Crystal record: InScB2N4 (I-42m)

This crystal was built from InGaB2N4 (I-42m; itself made from BN by substitution) by replacing Ga by Sc.

Method
HSE06: hybrid DFT (VASP), gave the structure
r2SCAN: meta-GGA DFT (VASP), relaxed for itself
RPA@r2SCAN: random-phase approximation (VASP), at the HSE06 geometry
MACE-MPA-0: machine-learned potential, relaxed for itself

Computing times, on virtual CPUs of a shared Intel Xeon server
Method | k-points | One run
HSE06 (VASP) | 3×3×3 | not given
r2SCAN (VASP) | 8×8×8 | not given
rSCAN (GPAW) | 8×8×8 | 6.1 min on 4 CPUs
TASK (VASP) | 8×8×8 | not given
DD-r2SCANH (VASP) | 5×5×5 | not given
RPA@r2SCAN (VASP) | n/a | not given
MACE-MPA-0 | n/a | under 1 s on 1 CPU
One run is the wall time to compute the 8-atom cell from scratch, at fixed geometry with those k-points, plus any analysis of its bands, orbitals and charges, which differs between methods. One run of DD-r2SCANH (VASP) leaves out the run for its permittivity. Semilocal runs correct the energies, forces and stresses of HSE06 (VASP) for a coarse k-mesh, and a single run's time leaves them out. The RPA's time for a cell covers about twenty starts of its program, on the primitive cell and several k-meshes, which count as one run.

The RPA's numerical error is about 5 meV per atom in a crystal with a clear gap and 15 in one without, or at times three times that, so it doesn't resolve smaller differences. The HSE06 k-mesh is coarse, which can put its gap about 0.1 eV off.

Structure
Tetragonal, I-42m (No. 121), with a = 4.078 Å, c = 9.292 Å
B 4d (0, 1/2, 1/4)
N 8i (0.242, 0.242, 0.339)
Sc 2b (0, 0, 1/2)
In 2a (0, 0, 0)

Sc has 4 N at 2.05 Å; In has 4 N at 2.11 Å; B has 4 N at 1.66 Å.

Stability
At 0 K, PBEsol in the program VASP finds no imaginary vibration at the zone centre.

Properties
Property | HSE06 | r2SCAN | RPA@r2SCAN | MACE-MPA-0
Band gap (eV) | 3.33 | 2.50 | n/a | n/a
Formation energy (eV/atom) | −0.445 | −0.539 | −0.427 | −0.431
Volume per atom (Å³) | 9.66 | 9.76 | n/a | 9.79
Bulk modulus (GPa) | 226 | 219 | n/a | 221
Harmonic-mean electron mass (m_e) | n/a | 0.611 | n/a | n/a
Shear modulus (GPa) | 68 | 61 | n/a | 62

In HSE06 the gap is indirect; the valence edge is mainly N p. LDA in the program GPAW disagrees on the formation energy, giving −0.730 eV/atom.